Magnetic moments of Li3Mn5Ag4O12 (C2/m)

The starting structure is that of Li7Ti5O12 (C2/m), with Ti replaced by Mn, and the Li on one of its sites replaced by Ag.

Method
VASP relaxed the atoms and the lattice in PBE+U, with PBE PAW potentials (Li_sv, O, Mn_pv, Ag), a 520 eV cutoff, Gaussian smearing of 0.05 eV, U = 3.9 eV on Mn d and 6×6×2 k-points along the computed cell's own vectors. r2SCAN was run once at that geometry, with no U, from the same starting spins. The spins are collinear and spin–orbit coupling is left out, so no moment has an orbital part. An atom's moment is the part within a sphere round it, so the atoms' moments needn't add up to the cell's. In a test, such moments on V to Ni lay typically 0.2 to 0.4 μB from measured ordered moments. In a test, a search of spin orders like the one below ended with antiparallel spins for three in four known antiferromagnets, and with parallel ones for seven in eight ferromagnets.

Computing times, on virtual CPUs of a shared Intel Xeon server
Method | k-points | Work | Runs | Total CPU time
PBE+U (VASP) | 6×6×2 | 1 cell of 24 atoms, relaxed | 6 | 4.9 h
r2SCAN (VASP) | 6×6×2 | 1 cell of 24 atoms, fixed geometry | 1 | 1.9 h
A total includes any relaxation, mostly from another method's geometry, and further runs for band edges, spin states, other properties or references, whose cells and meshes can differ.

The atoms moved far, or the cell changed much in shape, as it relaxed. So its bonds may not be those of the starting structure. The PBE+U formation energy is against the pure elements, each relaxed by the same method but with no U on Mn. It includes the fitted corrections of Wang et al. (2021) that the Materials Project uses: −0.687 eV for each O and −1.668 eV for each Mn. In a test on known compounds, such values lay typically 0.05 eV per atom from measured enthalpies, and over 0.18 in one case of ten. It doesn't show whether the crystal is stable against other compounds.

Structure
The crystal is monoclinic (C2/m). Its 24-atom cell in JSON:
{"lattice_angstrom": [[2.6069, -4.4297, -0.7606], [2.6069, 4.4297, -0.7606], [-4.6335, 0.0, 13.9648]], "species": ["Li", "Li", "Li", "O", "O", "O", "O", "O", "O", "O", "O", "O", "O", "O", "O", "Mn", "Mn", "Mn", "Mn", "Mn", "Ag", "Ag", "Ag", "Ag"], "fractional": [[0.268, 0.268, 0.2508], [0.732, 0.732, 0.7492], [0.0, 0.0, 0.5], [0.5164, 0.5164, 0.59], [0.4836, 0.4836, 0.41], [0.2364, 0.8839, 0.4216], [0.6609, 0.3262, 0.0855], [0.3391, 0.6738, 0.9145], [0.6738, 0.3391, 0.9145], [0.7636, 0.1161, 0.5784], [0.1161, 0.7636, 0.5784], [0.8839, 0.2364, 0.4216], [0.3262, 0.6609, 0.0855], [0.0092, 0.0092, 0.0922], [0.9908, 0.9908, 0.9078], [0.3367, 0.6633, 0.5], [0.5, 0.5, 0.0], [0.1625, 0.8375, 0.0], [0.6633, 0.3367, 0.5], [0.8375, 0.1625, 0.0], [0.3853, 0.0457, 0.7461], [0.9543, 0.6147, 0.2539], [0.6147, 0.9543, 0.2539], [0.0457, 0.3853, 0.7461]]}

Spin moments in μB, in the same order of atoms:
PBE+U: 0.00 0.00 0.00 0.00 0.00 −0.01 0.03 0.03 0.03 0.01 −0.01 0.01 0.03 −0.08 −0.08 −3.17 −3.84 3.86 3.18 3.86 0.00 0.00 0.01 0.01
r2SCAN: 0.00 0.00 0.00 0.00 0.00 0.00 0.04 0.04 0.04 0.01 0.00 0.01 0.04 −0.05 −0.05 −2.92 −3.69 3.72 2.93 3.72 0.00 0.00 0.01 0.01

Results
Net spin moment of the 24-atom cell: PBE+U gives 4.00 μB, r2SCAN gives 4.01 μB
Formation energy: PBE+U gives −1.595 eV/atom
Volume: PBE+U gives 12.14 Å³ per atom

In PBE+U the state given has antiparallel spins that don't cancel, and a gap at the computed k-points. Its spins started with sizes of 5 μB on Mn. The crystal was first relaxed from a start with parallel spins, and two other patterns of signs were then tried at that geometry. The lower lay 2 meV per atom of Mn below the first state, so it was relaxed in its turn and is the one given. The first had parallel spins, with a net moment of 18.00 μB for this cell. So small a difference leaves the true order open. The relaxation kept the symmetry of the atoms and their starting spins. Any distortions of under 0.02 Å were then averaged out.